Relaxed structures: CuInW2O8

In CuInW2O8, a fraction x of the In atoms was replaced by Sc. Every composition used one cell of 24 atoms with 2 of these sites, and the atoms and the lattice relaxed.

CuInW2O8 (C2/c), relaxed in HSE06:
{"group": "C2/c", "cell": {"a": 9.698, "b": 11.798, "c": 4.966, "beta": 91.13}, "sites": [["Cu", "4e", 0, 0.1399, 0.75], ["In", "4e", 0, 0.3345, 0.25], ["O", "8f", 0.1241, 0.1875, 0.1072], ["O", "8f", 0.128, 0.3225, 0.6012], ["O", "8f", 0.1447, 0.4451, 0.0671], ["O", "8f", 0.1477, 0.0466, 0.5488], ["W", "8f", 0.2453, 0.0884, 0.2431]]}

CuInW2O8 (C2/c), relaxed in r2SCAN:
{"group": "C2/c", "cell": {"a": 9.584, "b": 11.667, "c": 4.97, "beta": 91.46}, "sites": [["Cu", "4e", 0, 0.1553, 0.75], ["In", "4e", 0, 0.3382, 0.25], ["O", "8f", 0.1187, 0.1877, 0.0962], ["O", "8f", 0.1292, 0.3177, 0.6024], ["O", "8f", 0.142, 0.0502, 0.5561], ["O", "8f", 0.1454, 0.4474, 0.0619], ["W", "8f", 0.2412, 0.0884, 0.2473]]}

CuInW2O8 (C2/c), relaxed in r2SCAN+D3(BJ):
{"group": "C2/c", "cell": {"a": 9.551, "b": 11.607, "c": 4.961, "beta": 91.39}, "sites": [["Cu", "4e", 0, 0.157, 0.75], ["In", "4e", 0, 0.3389, 0.25], ["O", "8f", 0.1186, 0.1884, 0.0962], ["O", "8f", 0.129, 0.3167, 0.6024], ["O", "8f", 0.1413, 0.0506, 0.5582], ["O", "8f", 0.1451, 0.448, 0.0604], ["W", "8f", 0.2409, 0.0886, 0.2487]]}

Cu2ScInW4O16 (C2), relaxed in HSE06:
{"group": "C2", "cell": {"a": 9.667, "b": 11.763, "c": 4.956, "beta": 90.92}, "sites": [["Cu", "2a", 0, 0.8571, 0], ["Cu", "2b", 0, 0.14, 0.5], ["In", "2a", 0, 0.3337, 0], ["O", "4c", 0.123, 0.8103, 0.3602], ["O", "4c", 0.1255, 0.1879, 0.8591], ["O", "4c", 0.1263, 0.6769, 0.844], ["O", "4c", 0.1278, 0.3235, 0.3529], ["O", "4c", 0.142, 0.5581, 0.318], ["O", "4c", 0.1453, 0.4448, 0.8197], ["O", "4c", 0.1474, 0.9536, 0.7987], ["O", "4c", 0.148, 0.0465, 0.2998], ["Sc", "2b", 0, 0.6662, 0.5], ["W", "4c", 0.2434, 0.9112, 0.492], ["W", "4c", 0.248, 0.0889, 0.993]]}

Cu2ScInW4O16 (C2), relaxed in PBEsol:
{"group": "C2", "cell": {"a": 9.514, "b": 11.578, "c": 4.949, "beta": 91.33}, "sites": [["Cu", "2a", 0, 0.8365, 0], ["Cu", "2b", 0, 0.1589, 0.5], ["In", "2a", 0, 0.3381, 0], ["O", "4c", 0.1164, 0.81, 0.3495], ["O", "4c", 0.1179, 0.1874, 0.8448], ["O", "4c", 0.1274, 0.6824, 0.8453], ["O", "4c", 0.1288, 0.3183, 0.3543], ["O", "4c", 0.14, 0.949, 0.8114], ["O", "4c", 0.1409, 0.0512, 0.3119], ["O", "4c", 0.1432, 0.5555, 0.3134], ["O", "4c", 0.1467, 0.4479, 0.814], ["Sc", "2b", 0, 0.6621, 0.5], ["W", "4c", 0.2383, 0.9126, 0.4981], ["W", "4c", 0.2427, 0.0879, 0.998]]}

Cu2ScInW4O16 (C2), relaxed in r2SCAN:
{"group": "C2", "cell": {"a": 9.559, "b": 11.617, "c": 4.961, "beta": 91.22}, "sites": [["Cu", "2a", 0, 0.8409, 0], ["Cu", "2b", 0, 0.1556, 0.5], ["In", "2a", 0, 0.3376, 0], ["O", "4c", 0.1182, 0.81, 0.351], ["O", "4c", 0.1198, 0.1879, 0.8481], ["O", "4c", 0.1275, 0.6819, 0.8453], ["O", "4c", 0.1287, 0.3187, 0.3536], ["O", "4c", 0.1417, 0.9498, 0.8073], ["O", "4c", 0.1424, 0.0502, 0.3081], ["O", "4c", 0.1429, 0.5558, 0.3127], ["O", "4c", 0.1459, 0.4471, 0.8139], ["Sc", "2b", 0, 0.6622, 0.5], ["W", "4c", 0.2396, 0.9115, 0.4972], ["W", "4c", 0.2437, 0.0888, 0.9977]]}

Cu2ScInW4O16 (C2), relaxed in r2SCAN+D3(BJ):
{"group": "C2", "cell": {"a": 9.524, "b": 11.564, "c": 4.951, "beta": 91.2}, "sites": [["Cu", "2a", 0, 0.8391, 0], ["Cu", "2b", 0, 0.1571, 0.5], ["In", "2a", 0, 0.3383, 0], ["O", "4c", 0.118, 0.8093, 0.3507], ["O", "4c", 0.1196, 0.1887, 0.8475], ["O", "4c", 0.1273, 0.6827, 0.8452], ["O", "4c", 0.1286, 0.3179, 0.3534], ["O", "4c", 0.1408, 0.9496, 0.8088], ["O", "4c", 0.1414, 0.0505, 0.3094], ["O", "4c", 0.1428, 0.5552, 0.3118], ["O", "4c", 0.1457, 0.4477, 0.8127], ["Sc", "2b", 0, 0.6615, 0.5], ["W", "4c", 0.2392, 0.9114, 0.498], ["W", "4c", 0.2432, 0.089, 0.9984]]}

CuScW2O8 (C2/c), relaxed in HSE06:
{"group": "C2/c", "cell": {"a": 9.626, "b": 11.73, "c": 4.945, "beta": 90.73}, "sites": [["Cu", "4e", 0, 0.1444, 0.75], ["O", "8f", 0.1243, 0.19, 0.1119], ["O", "8f", 0.1261, 0.3242, 0.5955], ["O", "8f", 0.1428, 0.4418, 0.0706], ["O", "8f", 0.1474, 0.0463, 0.5501], ["Sc", "4e", 0, 0.3334, 0.25], ["W", "8f", 0.2459, 0.089, 0.2421]]}

CuScW2O8 (C2/c), relaxed in r2SCAN:
{"group": "C2/c", "cell": {"a": 9.524, "b": 11.579, "c": 4.95, "beta": 91.05}, "sites": [["Cu", "4e", 0, 0.1607, 0.75], ["O", "8f", 0.1192, 0.1902, 0.102], ["O", "8f", 0.127, 0.3196, 0.5966], ["O", "8f", 0.1417, 0.0501, 0.5583], ["O", "8f", 0.1436, 0.444, 0.0655], ["Sc", "4e", 0, 0.3371, 0.25], ["W", "8f", 0.2419, 0.0887, 0.2468]]}

CuScW2O8 (C2/c), relaxed in r2SCAN+D3(BJ):
{"group": "C2/c", "cell": {"a": 9.49, "b": 11.519, "c": 4.941, "beta": 90.96}, "sites": [["Cu", "4e", 0, 0.1621, 0.75], ["O", "8f", 0.1191, 0.1909, 0.1022], ["O", "8f", 0.1268, 0.3186, 0.5963], ["O", "8f", 0.1408, 0.0505, 0.5606], ["O", "8f", 0.1435, 0.4446, 0.0639], ["Sc", "4e", 0, 0.3378, 0.25], ["W", "8f", 0.2415, 0.0889, 0.2483]]}
